Relaxed structures: HgZnC4N4S4

In HgZnC4N4S4, every Zn atom was replaced by Be, Mg, Ca or Cd. Each began in the structure of HgZnC4N4S4, and the atoms and the lattice relaxed within its symmetry.

HgZnC4N4S4 (I-4), relaxed in r2SCAN (our DFT code) (doubtful: two programs disagree under PBEsol):
{"group": "I-4", "cell": {"a": 11.127, "c": 4.597}, "sites": [["C", "8g", 0.0742, 0.2764, 0.1131], ["Hg", "2a", 0, 0, 0], ["N", "8g", 0.0447, 0.3617, 0.9851], ["S", "8g", 0.1182, 0.1587, 0.2983], ["Zn", "2d", 0, 0.5, 0.75]]}

HgZnC4N4S4 (I-4), relaxed in PBEsol (our DFT code) (doubtful: two programs disagree under PBEsol):
{"group": "I-4", "cell": {"a": 11.058, "c": 4.776}, "sites": [["C", "8g", 0.0675, 0.2761, 0.1096], ["Hg", "2a", 0, 0, 0], ["N", "8g", 0.0408, 0.3617, 0.9787], ["S", "8g", 0.1077, 0.159, 0.2991], ["Zn", "2d", 0, 0.5, 0.75]]}

HgZnC4N4S4 (I-4), relaxed in vdW-DF3-opt1 (Quantum ESPRESSO) (doubtful: it relaxed to a cell whose proportions differ from the given one's by over 8%):
{"group": "I-4", "cell": {"a": 11.106, "c": 4.135}, "sites": [["C", "8g", 0.0842, 0.2727, 0.1292], ["Hg", "2a", 0, 0, 0], ["N", "8g", 0.0493, 0.3604, 0.9995], ["S", "8g", 0.1345, 0.1519, 0.3137], ["Zn", "2d", 0, 0.5, 0.75]]}

HgZnC4N4S4 (I-4), relaxed in r2SCAN+SOC (our DFT code):
{"group": "I-4", "cell": {"a": 11.113, "c": 4.611}, "sites": [["C", "8g", 0.0739, 0.2761, 0.1124], ["Hg", "2a", 0, 0, 0], ["N", "8g", 0.0447, 0.3617, 0.9846], ["S", "8g", 0.1175, 0.1582, 0.2972], ["Zn", "2d", 0, 0.5, 0.75]]}

HgZnC4N4S4 (I-4), relaxed in optB88-vdW (CP2K) (doubtful: it relaxed to a cell whose proportions differ from the given one's by over 8%):
{"group": "I-4", "cell": {"a": 11.239, "c": 4.188}, "sites": [["C", "8g", 0.0845, 0.2734, 0.1285], ["Hg", "2a", 0, 0, 0], ["N", "8g", 0.05, 0.3598, 0.9996], ["S", "8g", 0.1347, 0.1539, 0.3124], ["Zn", "2d", 0, 0.5, 0.75]]}

HgBeC4N4S4 (I-4), relaxed in PBEsol (our DFT code) (doubtful: two programs disagree under PBEsol):
{"group": "I-4", "cell": {"a": 10.601, "c": 4.852}, "sites": [["Be", "2d", 0, 0.5, 0.75], ["C", "8g", 0.0617, 0.2899, 0.0908], ["Hg", "2a", 0, 0, 0], ["N", "8g", 0.0353, 0.3758, 0.9502], ["S", "8g", 0.1021, 0.1728, 0.2929]]}

HgBeC4N4S4 (I-4), relaxed in vdW-DF3-opt1 (Quantum ESPRESSO):
{"group": "I-4", "cell": {"a": 10.569, "c": 4.448}, "sites": [["Be", "2d", 0, 0.5, 0.75], ["C", "8g", 0.0746, 0.2883, 0.1072], ["Hg", "2a", 0, 0, 0], ["N", "8g", 0.0426, 0.3759, 0.9633], ["S", "8g", 0.1219, 0.1676, 0.3106]]}

HgBeC4N4S4 (I-4), relaxed in r2SCAN+SOC (our DFT code):
{"group": "I-4", "cell": {"a": 10.609, "c": 4.813}, "sites": [["Be", "2d", 0, 0.5, 0.75], ["C", "8g", 0.0654, 0.2909, 0.0913], ["Hg", "2a", 0, 0, 0], ["N", "8g", 0.0377, 0.3762, 0.9521], ["S", "8g", 0.1075, 0.1735, 0.291]]}

HgMgC4N4S4 (I-4), relaxed in PBEsol (our DFT code) (doubtful: two programs disagree under PBEsol):
{"group": "I-4", "cell": {"a": 11.281, "c": 4.614}, "sites": [["C", "8g", 0.0719, 0.2703, 0.1178], ["Hg", "2a", 0, 0, 0], ["Mg", "2d", 0, 0.5, 0.75], ["N", "8g", 0.0446, 0.3561, 0.99], ["S", "8g", 0.1127, 0.1531, 0.3033]]}

HgMgC4N4S4 (I-4), relaxed in vdW-DF3-opt1 (Quantum ESPRESSO) (doubtful: it relaxed to a cell whose proportions differ from the given one's by over 8%):
{"group": "I-4", "cell": {"a": 11.322, "c": 4.0}, "sites": [["C", "8g", 0.0873, 0.2676, 0.1354], ["Hg", "2a", 0, 0, 0], ["Mg", "2d", 0, 0.5, 0.75], ["N", "8g", 0.0524, 0.3551, 0.0096], ["S", "8g", 0.138, 0.1473, 0.3131]]}

HgMgC4N4S4 (I-4), relaxed in r2SCAN+SOC (our DFT code):
{"group": "I-4", "cell": {"a": 11.329, "c": 4.454}, "sites": [["C", "8g", 0.0775, 0.2709, 0.1183], ["Hg", "2a", 0, 0, 0], ["Mg", "2d", 0, 0.5, 0.75], ["N", "8g", 0.0477, 0.3565, 0.9939], ["S", "8g", 0.122, 0.1532, 0.2985]]}

HgCaC4N4S4 (I-4), unstable to distortion according to a learned potential, relaxed in PBEsol (our DFT code) (doubtful: two programs disagree under PBEsol):
{"group": "I-4", "cell": {"a": 11.874, "c": 4.065}, "sites": [["C", "8g", 0.0838, 0.2558, 0.1638], ["Ca", "2d", 0, 0.5, 0.75], ["Hg", "2a", 0, 0, 0], ["N", "8g", 0.0531, 0.3431, 0.0595], ["S", "8g", 0.1288, 0.1365, 0.3181]]}

HgCaC4N4S4 (I-4), unstable to distortion according to a learned potential, relaxed in vdW-DF3-opt1 (Quantum ESPRESSO):
{"group": "I-4", "cell": {"a": 11.677, "c": 3.769}, "sites": [["C", "8g", 0.0969, 0.2541, 0.1879], ["Ca", "2d", 0, 0.5, 0.75], ["Hg", "2a", 0, 0, 0], ["N", "8g", 0.0587, 0.3432, 0.096], ["S", "8g", 0.1316, 0.8491, 0.6823]]}

HgCaC4N4S4 (I-4), unstable to distortion according to a learned potential, relaxed in r2SCAN+SOC (our DFT code):
{"group": "I-4", "cell": {"a": 11.88, "c": 4.015}, "sites": [["C", "8g", 0.0884, 0.2559, 0.165], ["Ca", "2d", 0, 0.5, 0.75], ["Hg", "2a", 0, 0, 0], ["N", "8g", 0.0554, 0.3427, 0.0675], ["S", "8g", 0.1363, 0.8634, 0.6922]]}

HgCaC4N4S4 (I-4), unstable to distortion according to a learned potential, relaxed in optB88-vdW (CP2K):
{"group": "I-4", "cell": {"a": 11.783, "c": 3.834}, "sites": [["C", "8g", 0.0974, 0.2553, 0.1852], ["Ca", "2d", 0, 0.5, 0.75], ["Hg", "2a", 0, 0, 0], ["N", "8g", 0.0595, 0.3436, 0.0939], ["S", "8g", 0.134, 0.849, 0.6832]]}

HgCdC4N4S4 (I-4), relaxed in vdW-DF3-opt1 (Quantum ESPRESSO):
{"group": "I-4", "cell": {"a": 11.481, "c": 3.979}, "sites": [["C", "8g", 0.0911, 0.2608, 0.1485], ["Cd", "2d", 0, 0.5, 0.75], ["Hg", "2a", 0, 0, 0], ["N", "8g", 0.055, 0.3482, 0.033], ["S", "8g", 0.1403, 0.858, 0.6858]]}

HgCdC4N4S4 (I-4), relaxed in r2SCAN+SOC (our DFT code):
{"group": "I-4", "cell": {"a": 11.609, "c": 4.261}, "sites": [["C", "8g", 0.0823, 0.2633, 0.1338], ["Cd", "2d", 0, 0.5, 0.75], ["Hg", "2a", 0, 0, 0], ["N", "8g", 0.0509, 0.3489, 0.0192], ["S", "8g", 0.1284, 0.1452, 0.3021]]}

HgCdC4N4S4 (I-4), held on the lattice of HgZnC4N4S4, relaxed in r2SCAN (our DFT code) (doubtful: two programs disagree under PBEsol):
{"group": "I-4", "cell": {"a": 11.129, "c": 4.588}, "sites": [["C", "8g", 0.089, 0.2643, 0.1379], ["Cd", "2d", 0, 0.5, 0.75], ["Hg", "2a", 0, 0, 0], ["N", "8g", 0.0585, 0.3516, 0.0189], ["S", "8g", 0.1325, 0.1427, 0.3079]]}

HgCdC4N4S4 (I-4), held on the lattice of HgZnC4N4S4, relaxed in PBEsol (our DFT code) (doubtful: two programs disagree under PBEsol):
{"group": "I-4", "cell": {"a": 11.059, "c": 4.775}, "sites": [["C", "8g", 0.0849, 0.2649, 0.1305], ["Cd", "2d", 0, 0.5, 0.75], ["Hg", "2a", 0, 0, 0], ["N", "8g", 0.0589, 0.3527, 0.007], ["S", "8g", 0.1228, 0.1435, 0.3078]]}

HgCdC4N4S4 (I-4), held on the lattice of HgZnC4N4S4, relaxed in vdW-DF3-opt1 (Quantum ESPRESSO) (doubtful: it relaxed to a cell whose proportions differ from the given one's by over 8%):
{"group": "I-4", "cell": {"a": 11.107, "c": 4.134}, "sites": [["C", "8g", 0.0954, 0.2601, 0.1563], ["Cd", "2d", 0, 0.5, 0.75], ["Hg", "2a", 0, 0, 0], ["N", "8g", 0.0576, 0.3487, 0.0374], ["S", "8g", 0.1364, 0.8532, 0.6778]]}

HgCdC4N4S4 (I-4), held on the lattice of HgZnC4N4S4, relaxed in r2SCAN+SOC (our DFT code):
{"group": "I-4", "cell": {"a": 11.117, "c": 4.604}, "sites": [["C", "8g", 0.0889, 0.2642, 0.1368], ["Cd", "2d", 0, 0.5, 0.75], ["Hg", "2a", 0, 0, 0], ["N", "8g", 0.0589, 0.3517, 0.0182], ["S", "8g", 0.1318, 0.1422, 0.3064]]}
